Relaxed structures: Ge3Si3N8

One point defect at a time was put into Ge3Si3N8: N vacancy (site 6 of 8); Ge vacancy (site 1 of 2); Li interstitial. The perfect cell has 28 atoms. Its lattice was held, and the atoms relaxed.

Ge3Si3N8 (P3), relaxed in optB88-vdW (CP2K):
{"group": "P3", "cell": {"a": 8.038, "c": 5.84}, "sites": [["Ge", "3d", 0.0751, 0.5078, 0.8108], ["Ge", "3d", 0.0899, 0.8314, 0.5033], ["N", "1a", 0, 0, 0.0163], ["N", "1a", 0, 0, 0.5027], ["N", "1b", "1/3", "2/3", 0.8735], ["N", "1c", "2/3", "1/3", 0.3534], ["N", "3d", 0.0013, 0.6917, 0.7741], ["N", "3d", 0.0363, 0.3927, 0.5219], ["N", "3d", 0.3283, 0.3222, 0.2518], ["N", "3d", 0.385, 0.0528, 0.0444], ["Si", "3d", 0.2492, 0.1667, 0.015], ["Si", "3d", 0.5152, 0.0883, 0.2993]]}

A neutral N vacancy (site 6 of 8) in Ge3Si3N8 (P3), 28-atom cell, spin-polarized, relaxed in r2SCAN (VASP):
{"group": "P3", "cell": {"a": 7.974, "c": 5.791}, "sites": [["Ge", "3d", 0.0752, 0.5092, 0.8109], ["Ge", "3d", 0.0919, 0.8333, 0.5041], ["N", "1a", 0, 0, 0.0161], ["N", "1a", 0, 0, 0.5032], ["N", "1b", "1/3", "2/3", 0.8731], ["N", "3d", 0.0016, 0.6923, 0.7729], ["N", "3d", 0.0346, 0.3935, 0.523], ["N", "3d", 0.3256, 0.3229, 0.2517], ["N", "3d", 0.3914, 0.0582, 0.0422], ["Si", "3d", 0.2495, 0.1668, 0.0149], ["Si", "3d", 0.5209, 0.0961, 0.3008]]}

A neutral N vacancy (site 6 of 8) in Ge3Si3N8 (P3), 28-atom cell, spin-polarized, relaxed in PBEsol (VASP):
{"group": "P3", "cell": {"a": 7.988, "c": 5.799}, "sites": [["Ge", "3d", 0.2585, 0.0926, 0.5039], ["Ge", "3d", 0.5086, 0.4332, 0.8106], ["N", "1a", 0, 0, 0.0156], ["N", "1a", 0, 0, 0.5026], ["N", "1c", "2/3", "1/3", 0.8713], ["N", "3d", 0.0042, 0.3268, 0.2528], ["N", "3d", 0.0589, 0.6667, 0.042], ["N", "3d", 0.3107, 0.0037, 0.7727], ["N", "3d", 0.3901, 0.3598, 0.5241], ["Si", "3d", 0.0824, 0.2495, 0.0146], ["Si", "3d", 0.0987, 0.5769, 0.3008]]}

A neutral Ge vacancy (site 1 of 2) in Ge3Si3N8 (P3), 28-atom cell, spin-polarized, relaxed in r2SCAN (VASP):
27
Lattice="0 0 5.7909 7.9743 0 0 -3.9872 6.906 0" pbc="T T T"
N 0.052 4.614 0.525
Ge 1.383 3.485 1.118
Ge 0.195 6.364 1.103
N -0.997 2.075 1.29
N 2.755 4.751 1.346
N -1.541 6.903 1.306
N 1.27 2.756 2.807
Ge -2.291 6.243 2.842
N 0.971 6.625 2.774
Ge -0.286 1.8 2.918
N -2.131 4.448 2.885
Ge 2.589 5.755 2.875
N -3.984 6.9 2.913
N 3.986 2.305 3.737
Si 5.361 3.309 4.048
Si 4.191 0.602 4.059
Si 2.411 2.961 4.085
N 2.562 0.057 4.301
N 6.626 2.181 4.321
N 2.685 4.668 4.365
N 5.003 4.285 5.411
N 5.07 0.388 5.562
N 1.768 2.297 5.557
N 7.95 0.024 5.702
Si 1.65 0.569 5.692
Si 6.617 1.168 5.702
Si 3.614 5.226 5.74

A neutral Ge vacancy (site 1 of 2) in Ge3Si3N8 (P3), 28-atom cell, spin-polarized, relaxed in PBEsol (VASP):
27
Lattice="0 0 5.7992 7.9879 0 0 -3.9939 6.9177 0" pbc="T T T"
N 0.071 4.643 0.516
Ge 1.327 3.452 1.107
Ge 0.204 6.387 1.106
N 2.462 0.012 1.324
N -0.957 2.195 1.261
N 2.719 4.74 1.331
N 1.274 2.729 2.802
N 0.99 6.657 2.772
Ge -0.308 1.801 2.884
N -2.214 4.437 2.862
Ge 2.582 5.739 2.875
Ge -2.277 6.231 2.851
N 3.996 6.893 2.923
N 3.997 2.32 3.778
Si 4.222 0.614 4.078
Si 2.402 2.953 4.087
Si 5.378 3.338 4.093
N 2.586 0.048 4.31
N 6.644 2.178 4.313
N 2.647 4.669 4.368
N 5.064 4.314 5.469
N 5.097 0.408 5.591
N 1.752 2.282 5.556
N 7.965 0.004 5.694
Si 1.659 0.551 5.7
Si 6.654 1.205 5.737
Si 3.623 5.199 5.73

A neutral Li interstitial in Ge3Si3N8 (P3), 28-atom cell, relaxed in r2SCAN (VASP):
{"group": "P3", "cell": {"a": 7.974, "c": 5.791}, "sites": [["Ge", "3d", 0.0753, 0.5768, 0.4968], ["Ge", "3d", 0.4074, 0.1762, 0.8064], ["Li", "1c", "2/3", "1/3", 0.2608], ["N", "1a", 0, 0, 0.3546], ["N", "1b", "1/3", "2/3", 0.0099], ["N", "1b", "1/3", "2/3", 0.4938], ["N", "1c", "2/3", "1/3", 0.8943], ["N", "3d", 0.0036, 0.282, 0.0399], ["N", "3d", 0.0041, 0.6647, 0.2398], ["N", "3d", 0.0266, 0.6701, 0.7637], ["N", "3d", 0.3904, 0.0812, 0.5067], ["Si", "3d", 0.1663, 0.7479, 0.0078], ["Si", "3d", 0.2443, 0.0942, 0.2918]]}

A neutral Li interstitial in Ge3Si3N8 (P3), 28-atom cell, relaxed in PBEsol (VASP):
{"group": "P3", "cell": {"a": 7.988, "c": 5.799}, "sites": [["Ge", "3d", 0.1762, 0.7677, 0.8069], ["Ge", "3d", 0.4982, 0.0753, 0.4962], ["Li", "1b", "1/3", "2/3", 0.2626], ["N", "1a", 0, 0, 0.3561], ["N", "1b", "1/3", "2/3", 0.8968], ["N", "1c", "2/3", "1/3", 0.009], ["N", "1c", "2/3", "1/3", 0.4932], ["N", "3d", 0.0813, 0.69, 0.5074], ["N", "3d", 0.2828, 0.2793, 0.0393], ["N", "3d", 0.339, 0.0037, 0.2395], ["N", "3d", 0.356, 0.0254, 0.7629], ["Si", "3d", 0.0932, 0.849, 0.2922], ["Si", "3d", 0.4185, 0.166, 0.0072]]}

A neutral Li interstitial in Ge3Si3N8 (P3), 28-atom cell, relaxed in optB88-vdW (CP2K):
{"group": "P3", "cell": {"a": 8.038, "c": 5.84}, "sites": [["Ge", "3d", 0.1021, 0.2599, 0.8075], ["Ge", "3d", 0.4083, 0.2439, 0.4956], ["Li", "1a", 0, 0, 0.2647], ["N", "1a", 0, 0, 0.8989], ["N", "1b", "1/3", "2/3", 0.3562], ["N", "1c", "2/3", "1/3", 0.0088], ["N", "1c", "2/3", "1/3", 0.4922], ["N", "3d", 0.0245, 0.2745, 0.505], ["N", "3d", 0.0502, 0.3889, 0.042], ["N", "3d", 0.3362, 0.3316, 0.2377], ["N", "3d", 0.3607, 0.3383, 0.7634], ["Si", "3d", 0.183, 0.4231, 0.292], ["Si", "3d", 0.4992, 0.4139, 0.0073]]}
